Relaxed structures: LaLuAl2O6

Biaxial strain was applied to LaLuAl2O6 in the (0001) plane. Positive strain is tensile. The atoms and the rest of the lattice relaxed, so that the only stress is the imposed one.

LaLuAl2O6 (R32), +1% biaxial strain in the (0001) plane, relaxed in PBE (VASP):
{"group": "R32", "cell": {"a": 5.391, "c": 12.894}, "sites": [["Al", "6c", 0, 0, 0.2505], ["La", "3a", 0, 0, 0], ["Lu", "3b", 0, 0, 0.5], ["O", "9d", 0, 0.4439, 0], ["O", "9e", 0, 0.5861, 0.5]]}

LaLuAl2O6 (R32), +2% biaxial strain in the (0001) plane, relaxed in PBE (VASP):
{"group": "R32", "cell": {"a": 5.445, "c": 12.837}, "sites": [["Al", "6c", 0, 0, 0.2507], ["La", "3a", 0, 0, 0], ["Lu", "3b", 0, 0, 0.5], ["O", "9d", 0, 0.4415, 0], ["O", "9e", 0, 0.5877, 0.5]]}

LaLuAl2O6 (R32), +3% biaxial strain in the (0001) plane, relaxed in PBE (VASP):
{"group": "R32", "cell": {"a": 5.498, "c": 12.782}, "sites": [["Al", "6c", 0, 0, 0.2509], ["La", "3a", 0, 0, 0], ["Lu", "3b", 0, 0, 0.5], ["O", "9d", 0, 0.4394, 0], ["O", "9e", 0, 0.5891, 0.5]]}

LaLuAl2O6 (R32), +3% biaxial strain in the (0001) plane, other dimensions held, relaxed in PBE (VASP):
{"group": "R32", "cell": {"a": 5.498, "c": 12.955}, "sites": [["Al", "6c", 0, 0, 0.2509], ["La", "3a", 0, 0, 0], ["Lu", "3b", 0, 0, 0.5], ["O", "9d", 0, 0.4395, 0], ["O", "9e", 0, 0.5898, 0.5]]}
